Relaxed structures: BaNbO3

In BaNbO3, one Nb atom in 8 was replaced by Na or Cd. All runs used one cell of 40 atoms, in which the atoms and the lattice relaxed.

Na substituting for Nb in BaNbO3 (Pm-3m), 1 in 8, relaxed in r2SCAN:
{"group": "Pm-3m", "cell": {"a": 8.237}, "sites": [["Ba", "8g", 0.2444, 0.2444, 0.2444], ["Na", "1a", 0, 0, 0], ["Nb", "1b", 0.5, 0.5, 0.5], ["Nb", "3c", 0, 0.5, 0.5], ["Nb", "3d", 0, 0, 0.5], ["O", "6e", 0, 0, 0.2693], ["O", "6f", 0.2516, 0.5, 0.5], ["O", "12h", 0, 0.2545, 0.5]]}

Na substituting for Nb in BaNbO3 (Pm-3m), 1 in 8, relaxed in PBEsol:
{"group": "Pm-3m", "cell": {"a": 8.183}, "sites": [["Ba", "8g", 0.2443, 0.2443, 0.2443], ["Na", "1a", 0, 0, 0], ["Nb", "1b", 0.5, 0.5, 0.5], ["Nb", "3c", 0, 0.5, 0.5], ["Nb", "3d", 0, 0, 0.5], ["O", "6e", 0, 0, 0.2679], ["O", "6f", 0.2511, 0.5, 0.5], ["O", "12h", 0, 0.2538, 0.5]]}

Na substituting for Nb in BaNbO3 (Pm-3m), 1 in 8, relaxed in r2SCAN+SOC:
{"group": "Pm-3m", "cell": {"a": 8.237}, "sites": [["Ba", "8g", 0.2444, 0.2444, 0.2444], ["Na", "1a", 0, 0, 0], ["Nb", "1b", 0.5, 0.5, 0.5], ["Nb", "3c", 0, 0.5, 0.5], ["Nb", "3d", 0, 0, 0.5], ["O", "6e", 0, 0, 0.2693], ["O", "6f", 0.2514, 0.5, 0.5], ["O", "12h", 0, 0.2544, 0.5]]}

Cd substituting for Nb in BaNbO3 (Pm-3m), 1 in 8, relaxed in r2SCAN:
{"group": "Pm-3m", "cell": {"a": 8.26}, "sites": [["Ba", "8g", 0.2495, 0.2495, 0.2495], ["Cd", "1a", 0, 0, 0], ["Nb", "1b", 0.5, 0.5, 0.5], ["Nb", "3c", 0, 0.5, 0.5], ["Nb", "3d", 0, 0, 0.5], ["O", "6e", 0, 0, 0.2685], ["O", "6f", 0.2525, 0.5, 0.5], ["O", "12h", 0, 0.2544, 0.5]]}

Cd substituting for Nb in BaNbO3 (Pm-3m), 1 in 8, relaxed in PBEsol:
{"group": "Pm-3m", "cell": {"a": 8.204}, "sites": [["Ba", "8g", 0.2489, 0.2489, 0.2489], ["Cd", "1a", 0, 0, 0], ["Nb", "1b", 0.5, 0.5, 0.5], ["Nb", "3c", 0, 0.5, 0.5], ["Nb", "3d", 0, 0, 0.5], ["O", "6e", 0, 0, 0.2672], ["O", "6f", 0.2514, 0.5, 0.5], ["O", "12h", 0, 0.253, 0.5]]}

Cd substituting for Nb in BaNbO3 (Pm-3m), 1 in 8, relaxed in r2SCAN+SOC:
{"group": "Pm-3m", "cell": {"a": 8.259}, "sites": [["Ba", "8g", 0.2493, 0.2493, 0.2493], ["Cd", "1a", 0, 0, 0], ["Nb", "1b", 0.5, 0.5, 0.5], ["Nb", "3c", 0, 0.5, 0.5], ["Nb", "3d", 0, 0, 0.5], ["O", "6e", 0, 0, 0.2684], ["O", "6f", 0.2522, 0.5, 0.5], ["O", "12h", 0, 0.2541, 0.5]]}
